Relaxed structures: Sn3SSe5

Biaxial strain was applied to a sheet of Sn3SSe5 in its plane. Positive strain is tensile. Only the atoms relaxed in the strained cells.

A sheet of Sn3SSe5, +1% biaxial strain in its plane, relaxed in r2SCAN:
9
Lattice="-0.7285 3.7792 0 -9.442 -3.7799 0 0 0 16.2378" pbc="T T F"
Se -2.144 -0.413 6.541
Se -5.844 0.833 6.542
S -8.716 -1.68 6.726
Sn -6.561 -1.265 8.118
Sn -10.151 0.003 8.138
Sn -3.63 1.26 8.102
Se -4.358 -0.84 9.665
Se -7.984 0.421 9.705
Se -1.464 1.678 9.691

A sheet of Sn3SSe5, +1% biaxial strain in its plane, relaxed in PBEsol:
9
Lattice="-0.7231 3.7514 0 -9.3542 -3.7486 0 0 0 16.2378" pbc="T T F"
Se -2.127 -0.41 6.528
Se -5.79 0.829 6.531
S -8.635 -1.664 6.712
Sn -6.499 -1.253 8.121
Sn -10.059 0.006 8.136
Sn -3.598 1.252 8.102
Se -4.317 -0.832 9.68
Se -7.911 0.42 9.717
Se -1.451 1.666 9.701

A sheet of Sn3SSe5, +2% biaxial strain in its plane, relaxed in r2SCAN:
9
Lattice="-0.7357 3.8166 0 -9.5354 -3.8173 0 0 0 16.2378" pbc="T T F"
Se -2.165 -0.417 6.554
Se -5.902 0.842 6.554
S -8.802 -1.697 6.739
Sn -6.628 -1.278 8.116
Sn -10.251 0.003 8.139
Sn -3.666 1.273 8.104
Se -4.402 -0.848 9.653
Se -8.063 0.425 9.691
Se -1.478 1.694 9.679

A sheet of Sn3SSe5, +2% biaxial strain in its plane, relaxed in PBEsol:
9
Lattice="-0.7303 3.7886 0 -9.4468 -3.7857 0 0 0 16.2378" pbc="T T F"
Se -2.148 -0.414 6.542
Se -5.846 0.838 6.543
S -8.72 -1.681 6.725
Sn -6.565 -1.265 8.118
Sn -10.158 0.007 8.136
Sn -3.633 1.264 8.104
Se -4.361 -0.841 9.667
Se -7.989 0.425 9.703
Se -1.465 1.682 9.689
